Relaxed structures: SiGeO4

Films of SiGeO4 with (010) faces were cut to different thicknesses. Each has the bulk's composition, and bare surfaces. Indices refer to the conventional cell of the ordered crystal (Cmmm). On the tetragonal axes of the simpler crystal in which Si and Ge aren't told apart, (010) is of the type {110}. The in-plane lattice was held at the bulk's, and all atoms relaxed.

The (010) surface of SiGeO4 (Cmmm), 15.5 Å film, relaxed in PBE (GPAW):
30
Lattice="2.8091 0 0 0 6.144 0 0 0 27.6944" pbc="T T F"
O 1.405 0 6.442
Si 0 0 7.431
O 0 1.884 7.463
O 0 4.26 7.463
Ge 1.405 3.072 7.778
O 1.405 0 8.76
O 1.405 3.072 9.615
Ge 1.405 0 10.669
O 0 1.263 10.743
O 0 4.881 10.743
Si 0 3.072 10.798
O 1.405 3.072 11.904
O 1.405 0 12.687
Si 0 0 13.847
O 0 1.834 13.847
Ge 1.405 3.072 13.847
O 0 4.31 13.847
O 1.405 0 15.007
O 1.405 3.072 15.791
Si 0 3.072 16.897
Ge 1.405 0 17.026
O 0 1.263 16.951
O 0 4.881 16.951
O 1.405 3.072 18.079
O 1.405 0 18.934
Ge 1.405 3.072 19.916
O 0 1.884 20.231
O 0 4.26 20.231
Si 0 0 20.263
O 1.405 0 21.253
